Computed properties of Sc4PtNi2Sn (R-3m)

This crystal was built from Sc4PtCu2Ga (R-3m) by replacing Cu by Ni, then replacing Ga by Sn.

How was it computed?
Our DFT code relaxed the cell in r2SCAN, with our DFT code's soft PAW datasets, plane waves to 500 eV, Gaussian smearing of 0.1 eV. A copy was also relaxed with the hybrid HSE06 (our DFT code) and PBEsol (our DFT code).

Computing times, on virtual CPUs of a shared AMD EPYC server
Method | k-points | One run
r2SCAN (our DFT code) | 9×9×9 | 99 s on 1 CPU
PBEsol (our DFT code) | 9×9×9 | 62 s on 1 CPU
r2SCAN+rVV10 (our DFT code) | 9×9×9 | 48 s on 1 CPU
HSE06 (our DFT code) | 7×7×7 | 39 s on 8 CPUs
HSEsol (our DFT code) | 7×7×7 | 37 s on 8 CPUs
One run is the wall time to compute the 8-atom cell from scratch, at fixed geometry with those k-points, plus any analysis of its bands, orbitals and charges, which differs between methods.

A machine-learned potential finds that this structure, once disturbed, distorts and gains at least 9 meV per atom. The properties listed below are for a state with no moment on Ni. HSE06 tends to make a metal's bands too wide and its moments too large, so a GGA is often nearer to measurement. The density of states is a broadened average over interpolated bands, and can be 20% or more from the value at the Fermi level itself.

Where are the atoms?
The crystal is trigonal (R-3m). Its primitive cell in POSCAR format:
Sc4PtNi2Sn
1.0
2.323 4.0235 0
-2.323 4.0235 0
0 -2.6823 7.6533
Sc Ni Sn Pt
4 2 1 1
Direct
0.118 0.118 0.354
0.882 0.882 0.646
0.3699 0.3699 0.1096
0.6301 0.6301 0.8904
0.2408 0.2408 0.7223
0.7592 0.7592 0.2777
0.5 0.5 0.5
0 0 0

What does the calculation predict?
Property | Method and value
Formation energy (eV/atom) | r2SCAN gives −0.721, HSE06 gives −0.763, PBEsol gives −0.706
Volume per atom (Å³) | r2SCAN gives 17.88, HSE06 gives 17.97, PBEsol gives 17.44
Bulk modulus (GPa) | r2SCAN gives 112, HSE06 gives 110, PBEsol gives 115
Density of states at E_F (states/eV per atom) | r2SCAN gives 0.65, HSE06 gives 0.51, PBEsol gives 0.72

It has no band gap in r2SCAN, and the states at the Fermi level are mainly Sc d and Ni d. It has none in HSE06 or HSEsol either. SCAN+rVV10 in the program VASP has no result, as its relaxation didn't settle in 14 steps.

What is known of its stability?
At 0 K, PBEsol finds a vibration that is very soft or unstable.